Tetragonal CoCu3Al4 from first principles

The starting structure is a calculated one from the Alexandria database (agm005988109).

How was it computed?
VASP relaxed the cell in r2SCAN, with PBE PAW potentials (Al, Co, Cu), a 500 eV cutoff, Gaussian smearing of 0.1 eV. A copy was also relaxed with PBEsol (VASP) and the machine-learned potential MACE-MPA-0.

Computing times, on virtual CPUs of a shared Intel Xeon server
Method | k-points | One run
r2SCAN (VASP) | 13×13×3 | not given
r2SCAN (GPAW) | 13×13×3 | 3.1 min on 8 CPUs
PBEsol (VASP) | 13×13×3 | not given
MACE-MPA-0 | n/a | under 1 s on 1 CPU
PBEsol+DMFT (w2dynamics) | 12×12×4 | not given
One run is the wall time to compute the 8-atom cell from scratch, at fixed geometry with those k-points, plus any analysis of its bands, orbitals and charges, which differs between methods. DMFT's k-points and times are for primitive cells, which can have fewer atoms, and one run covers its bands and all the iterations of its loop.

r2SCAN tends to overstate a metal's moments. The density of states is a broadened average over interpolated bands, and can be 20% or more from the value at the Fermi level itself. Bulk CoCu3Al4 was computed with parallel spins. At its relaxed geometry under PBEsol, one antiparallel start ends within 15 meV per magnetic atom, so the true order is left open. That test may not hold for r2SCAN, which finds much larger moments.

What does the calculation predict?
Property | r2SCAN | PBEsol | MACE-MPA-0
Formation energy (eV/atom) | −0.311 | −0.306 | −0.295
Spin moment per atom (μB) | 0.09 | 0.04 | n/a
Volume per atom (Å³) | 12.52 | 12.50 | 12.69
Bulk modulus (GPa) | n/a | n/a | 136
Density of states at E_F (states/eV per atom) | 0.20 | 0.33 | n/a

It has no band gap in r2SCAN. The force field EAM has no result, as it relaxes the crystal to another structure. Dynamical mean-field theory (PBEsol+DMFT in w2dynamics; U = 7.3 eV and J = 0.88 eV on Co d) describes the paramagnet at 600 K. Such results depend on U and J. The paramagnet is a Fermi liquid. It has a mass enhancement of 1.3 and no large unscreened d moment.

What is known of its stability?
At 0 K, MACE-MPA-0 finds no imaginary vibration in a supercell of 32 atoms.

Where are the atoms?
The crystal is tetragonal (P4/mmm). Its primitive cell in extended XYZ format, in Å:
8
Lattice="2.8968 0 0 0 2.8968 0 0 0 11.933" pbc="T T T"
Al 1.448 1.448 1.356
Al 1.448 1.448 10.577
Al 1.448 1.448 4.417
Al 1.448 1.448 7.516
Co 0 0 0
Cu 0 0 5.967
Cu 0 0 2.908
Cu 0 0 9.025